TiGeTe4 (Cmc21)

The starting structure is a calculated one, made by putting other elements into a structure from the Materials Project or the Crystallography Open Database and relaxing it with the learned potential PET-OMat.

We optimised the atoms and lattice with plane-wave r2SCAN+D3(BJ) in our DFT code, keeping the symmetry. We then ran the hybrid HSE06+D3(BJ) (our DFT code) on the result. For comparison we relaxed it with rVV10 (our DFT code).

Computing times, on virtual CPUs of a shared Intel Xeon server
Method | k-points | One run
r2SCAN+D3(BJ) (our DFT code) | 7×7×3 | 2.9 min on 2 CPUs
r2SCAN+D3(BJ) (VASP) | 7×7×3 | not given
rVV10 (our DFT code) | 7×7×3 | 2.3 min on 2 CPUs
r2SCAN+rVV10+SOC (our DFT code) | 7×7×3 | 4 min on 4 CPUs
HSE06+D3(BJ) (our DFT code) | 4×4×2 | 3.8 min on 2 CPUs
HISS+SOC (our DFT code) | 4×4×2 | 9.6 min on 8 CPUs
One run is the wall time to compute the 12-atom cell from scratch, at fixed geometry with those k-points, plus any analysis of its bands, orbitals and charges, which differs between methods. Semilocal runs correct the energies, forces and stresses of HSE06+D3(BJ) (our DFT code) and HISS+SOC (our DFT code) for a coarse k-mesh, and a single run's time leaves them out.

Spin-orbit coupling is left out of the properties listed below, though the crystal holds Te. The HSE06+D3(BJ) k-mesh is coarse, which can put its gap about 0.05 eV off.

The crystal is orthorhombic (Cmc21). Its primitive cell in extended XYZ format, in Å:
12
Lattice="3.9033 0 0 1.9516 7.9776 0 0 0 10.8375" pbc="T T T"
Ti 3.903 2.461 0.017
Ti 1.952 5.517 5.435
Ge 3.903 4.301 2.009
Ge 1.952 3.677 7.427
Te 3.903 1.924 7.896
Te 1.952 6.054 2.478
Te 3.903 3.596 4.614
Te 1.952 4.382 10.032
Te 3.903 6.31 7.444
Te 1.952 1.667 2.025
Te 3.903 7.593 5.066
Te 1.952 0.385 10.485

At 0 K, the machine-learned potential SevenNet-0+D3(BJ) finds no imaginary vibration in a supercell of 24 atoms.

Band gap (eV): r2SCAN+D3(BJ) gives 0.33, HSE06+D3(BJ) gives 0.73, rVV10 gives 0.12
Formation energy (eV/atom): r2SCAN+D3(BJ) gives −0.431, rVV10 gives −0.329
Volume per atom (Å³): r2SCAN+D3(BJ) gives 28.12, rVV10 gives 29.35
Harmonic-mean electron mass (m_e): r2SCAN+D3(BJ) gives 0.437, HSE06+D3(BJ) gives 0.408

In r2SCAN+D3(BJ) the gap is indirect; the valence edge is mainly Ti d and Te p; the conduction edge is mainly Ti d.